Relaxed structures: YSc2GaN4

In YSc2GaN4, every Ga atom was replaced by B, Al or In. Each began in the structure of YSc2GaN4, and the atoms and the lattice relaxed within its symmetry.

YSc2GaN4 (I4/mmm), unstable to distortion according to a learned potential, relaxed in r2SCAN:
{"group": "I4/mmm", "cell": {"a": 4.633, "c": 8.85}, "sites": [["Ga", "2b", 0, 0, 0.5], ["N", "4c", 0, 0.5, 0], ["N", "4e", 0, 0, 0.2651], ["Sc", "4d", 0, 0.5, 0.25], ["Y", "2a", 0, 0, 0]]}

YSc2BN4 (I4/mmm), unstable to distortion according to a learned potential, relaxed in PBEsol:
{"group": "I4/mmm", "cell": {"a": 4.74, "c": 8.023}, "sites": [["B", "2b", 0, 0, 0.5], ["N", "4c", 0, 0.5, 0], ["N", "4e", 0, 0, 0.3091], ["Sc", "4d", 0, 0.5, 0.25], ["Y", "2a", 0, 0, 0]]}

YSc2AlN4 (I4/mmm), unstable to distortion according to a learned potential, relaxed in r2SCAN:
{"group": "I4/mmm", "cell": {"a": 4.596, "c": 8.795}, "sites": [["Al", "2b", 0, 0, 0.5], ["N", "4c", 0, 0.5, 0], ["N", "4e", 0, 0, 0.2709], ["Sc", "4d", 0, 0.5, 0.25], ["Y", "2a", 0, 0, 0]]}

YSc2InN4 (I4/mmm), held on the lattice of YSc2GaN4, relaxed in r2SCAN:
{"group": "I4/mmm", "cell": {"a": 4.633, "c": 8.851}, "sites": [["In", "2b", 0, 0, 0.5], ["N", "4c", 0, 0.5, 0], ["N", "4e", 0, 0, 0.2527], ["Sc", "4d", 0, 0.5, 0.25], ["Y", "2a", 0, 0, 0]]}

YSc2InN4 (I4/mmm), held on the lattice of YSc2GaN4, relaxed in PBEsol:
{"group": "I4/mmm", "cell": {"a": 4.601, "c": 8.825}, "sites": [["In", "2b", 0, 0, 0.5], ["N", "4c", 0, 0.5, 0], ["N", "4e", 0, 0, 0.2516], ["Sc", "4d", 0, 0.5, 0.25], ["Y", "2a", 0, 0, 0]]}
